Crystal record: TiWRu (P3m1)

This crystal was modelled from TaWMo (P3m1; itself made from W by substitution) by replacing Mo by Ru, then replacing Ta by Ti.

We optimised the atoms and lattice with plane-wave r2SCAN in VASP, keeping the symmetry. We then ran revTPSS (VASP) on the result. For comparison we relaxed it with PBE (Quantum ESPRESSO) and the machine-learned potential PET-MAD-S 1.6.

Computing times, on virtual CPUs of a shared server
Method | k-points | One run
r2SCAN (VASP) | 15×15×6 | not given
r2SCAN (GPAW) | 15×15×6 | 67 s on 8 CPUs
PBE (Quantum ESPRESSO) | 15×15×6 | not given
revTPSS (VASP) | 15×15×6 | not given
PET-MAD-S 1.6 | n/a | under 1 s on 1 CPU
One run is the wall time to compute the 3-atom cell from scratch, at fixed geometry with those k-points, plus any analysis of its bands, orbitals and charges, which differs between methods.

The density of states is a broadened average over interpolated bands, and can be 20% or more from the value at the Fermi level itself. The Fermi velocity is from interpolated bands, which at times puts it 10 to 20% too low.

Property | Method and value
Formation energy (eV/atom) | r2SCAN gives 0.019, PBE gives 0.020, PET-MAD-S 1.6 gives −0.023
Volume per atom (Å³) | r2SCAN gives 15.47, PBE gives 15.66, PET-MAD-S 1.6 gives 15.35
Density of states at E_F (states/eV per atom) | r2SCAN gives 0.77, PBE gives 0.92, revTPSS gives 0.87
Mean Fermi velocity (10⁵ m/s) | r2SCAN gives 4.4, PBE gives 3.9, revTPSS gives 4.1

It has no band gap in r2SCAN, and the states at the Fermi level are mainly Ru d, W d and Ti d.

At 0 K, PET-MAD-S 1.6 finds it unstable against strain.

{"space_group": "P3m1 (No. 156)", "abc_angstrom": [2.891, 2.891, 6.411], "angles": [90, 90, 120], "sites": [["Ru", "1a", 0, 0, 0.9986], ["Ti", "1c", 0.6667, 0.3333, 0.6759], ["W", "1b", 0.3333, 0.6667, 0.3255]]}